Crystal record: In2Ag5AuO4 (Pm)

This crystal was built from InCu3O2 (Pmma; itself made from Cu2O by substitution) by replacing Cu by Au, then replacing 83.3% of the Au by Ag in an ordered pattern.

How was it computed?
PBE: plane-wave DFT (our DFT code), gave the structure

Computing times, on virtual CPUs of a shared Intel Xeon (Granite Rapids) server
Method | k-points | One run
PBE (our DFT code) | 4×5×7 | 4.7 min on 1 CPU
One run is the wall time to compute the 12-atom cell from scratch, at fixed geometry with those k-points, plus any analysis of its bands, orbitals and charges, which differs between methods.

A machine-learned potential finds that this structure, once disturbed, distorts and gains at least 38 meV per atom. The density of states is a broadened average over interpolated bands, and can be 20% or more from the value at the Fermi level itself.

What does the calculation predict?
Formation energy (eV/atom): PBE gives −0.180
Volume per atom (Å³): PBE gives 20.07
Density of states within 0.4 eV of E_F (states/eV per atom): PBE gives 0.16

It has no band gap in PBE. Local-orbital LDA in the program SIESTA has no result, as its relaxation didn't settle in 14 steps. r2SCAN in our DFT code has no result, as its relaxation didn't settle in 14 steps.

Where are the atoms?
The crystal is monoclinic (Pm). Its primitive cell in POSCAR format:
In2Ag5AuO4
1.0
7.8203 0 0
0 6.3703 -0.0157
0 -0.0128 4.8336
O Ag Au In
4 5 1 2
Direct
0.25 0.002 0.1733
0.75 0.9972 0.8313
0.75 0.5116 0.2856
0.25 0.5086 0.7308
0.25 0.2586 0.4499
0.5 0.9966 0.0069
0.25 0.7527 0.4518
0 0.9966 0.0069
0.75 0.2523 0.5491
0.75 0.7509 0.5589
0.9948 0.4864 0.9778
0.5052 0.4864 0.9778